Relaxed structures: MgZnGaAl2

In MgZnGaAl2, every Mg atom was replaced by Ag, Cd or In. Each began in the structure of MgZnGaAl2, and the atoms and the lattice relaxed within its symmetry.

MgZnGaAl2 (I4mm), relaxed in PBEsol+D3 (GPAW):
{"group": "I4mm", "cell": {"a": 3.953, "c": 11.3}, "sites": [["Al", "4b", 0, 0.5, 0.2384], ["Ga", "2a", 0, 0, 0.3872], ["Mg", "2a", 0, 0, 0.0003], ["Zn", "2a", 0, 0, 0.5971]]}

AgZnGaAl2 (I4mm), unstable to distortion according to a learned potential, relaxed in PBEsol (our DFT code):
{"group": "I4mm", "cell": {"a": 3.905, "c": 11.855}, "sites": [["Ag", "2a", 0, 0, 0.0483], ["Al", "4b", 0, 0.5, 0.228], ["Ga", "2a", 0, 0, 0.378], ["Zn", "2a", 0, 0, 0.579]]}

AgZnGaAl2 (I4mm), unstable to distortion according to a learned potential, relaxed in PBEsol+D3 (GPAW):
{"group": "I4mm", "cell": {"a": 3.875, "c": 11.695}, "sites": [["Ag", "2a", 0, 0, 0.0386], ["Al", "4b", 0, 0.5, 0.2298], ["Ga", "2a", 0, 0, 0.3805], ["Zn", "2a", 0, 0, 0.5826]]}

CdZnGaAl2 (I4mm), relaxed in PBEsol (our DFT code):
{"group": "I4mm", "cell": {"a": 3.984, "c": 11.476}, "sites": [["Al", "4b", 0, 0.5, 0.2383], ["Cd", "2a", 0, 0, 0.004], ["Ga", "2a", 0, 0, 0.3864], ["Zn", "2a", 0, 0, 0.5945]]}

CdZnGaAl2 (I4mm), relaxed in PBEsol+D3 (GPAW):
{"group": "I4mm", "cell": {"a": 3.956, "c": 11.442}, "sites": [["Al", "4b", 0, 0.5, 0.2376], ["Cd", "2a", 0, 0, 0.005], ["Ga", "2a", 0, 0, 0.3865], ["Zn", "2a", 0, 0, 0.5947]]}

InZnGaAl2 (I4mm), relaxed in PBEsol (our DFT code):
{"group": "I4mm", "cell": {"a": 4.078, "c": 11.331}, "sites": [["Al", "4b", 0, 0.5, 0.2391], ["Ga", "2a", 0, 0, 0.3855], ["In", "2a", 0, 0, 0.9991], ["Zn", "2a", 0, 0, 0.5986]]}

InZnGaAl2 (I4mm), relaxed in PBEsol+D3 (GPAW):
{"group": "I4mm", "cell": {"a": 4.047, "c": 11.254}, "sites": [["Al", "4b", 0, 0.5, 0.2389], ["Ga", "2a", 0, 0, 0.387], ["In", "2a", 0, 0, 0.9966], ["Zn", "2a", 0, 0, 0.6]]}

AgZnGaAl2 (I4mm), held on the lattice of MgZnGaAl2, relaxed in r2SCAN (our DFT code):
{"group": "I4mm", "cell": {"a": 3.988, "c": 11.295}, "sites": [["Ag", "2a", 0, 0, 0.0436], ["Al", "4b", 0, 0.5, 0.2297], ["Ga", "2a", 0, 0, 0.3758], ["Zn", "2a", 0, 0, 0.5825]]}

AgZnGaAl2 (I4mm), held on the lattice of MgZnGaAl2, relaxed in PBEsol (our DFT code):
{"group": "I4mm", "cell": {"a": 3.977, "c": 11.317}, "sites": [["Ag", "2a", 0, 0, 0.0435], ["Al", "4b", 0, 0.5, 0.229], ["Ga", "2a", 0, 0, 0.3771], ["Zn", "2a", 0, 0, 0.5829]]}

AgZnGaAl2 (I4mm), held on the lattice of MgZnGaAl2, relaxed in PBEsol+D3 (GPAW):
{"group": "I4mm", "cell": {"a": 3.954, "c": 11.299}, "sites": [["Ag", "2a", 0, 0, 0.0372], ["Al", "4b", 0, 0.5, 0.2301], ["Ga", "2a", 0, 0, 0.3789], ["Zn", "2a", 0, 0, 0.5851]]}
